Trigonal Zr2S3Te from first principles

This crystal was built from Sn2S3Te (P3m1; itself made from SnS2 by substitution) by replacing Sn by Zr.

The geometry is from PBE+D3(BJ) (GPAW, 550 eV cutoff) under symmetry constraints.

Computing times, on virtual CPUs of a shared server
Method | k-points | One run
PBE+D3(BJ) (GPAW) | 11×11×3 | 1.8 min on 2 CPUs
One run is the wall time to compute the 6-atom cell from scratch, at fixed geometry with those k-points, plus any analysis of its bands, orbitals and charges, which differs between methods.

The density of states is a broadened average over interpolated bands, and can be 20% or more from the value at the Fermi level itself. The formation energy's elemental references include the S8 molecule.

Property | PBE+D3(BJ)
Formation energy (eV/atom) | −1.477
Volume per atom (Å³) | 23.67
Density of states at E_F (states/eV per atom) | 0.22

It has no band gap in PBE+D3(BJ), and the states at the Fermi level are mainly Zr d.

The crystal is trigonal (P3m1). Its primitive cell in JSON:
{"lattice_angstrom": [[1.8409, -3.1886, 0.0], [-3.6818, 0.0, 0.0], [0.0, 0.0, -12.0974]], "species": ["S", "S", "S", "Zr", "Zr", "Te"], "fractional": [[0.6667, 0.3333, 0.2475], [0.0, 0.0, 0.0125], [0.0, 0.0, 0.4857], [0.3333, 0.6667, 0.366], [0.6667, 0.3333, 0.9009], [0.3333, 0.6667, 0.7373]]}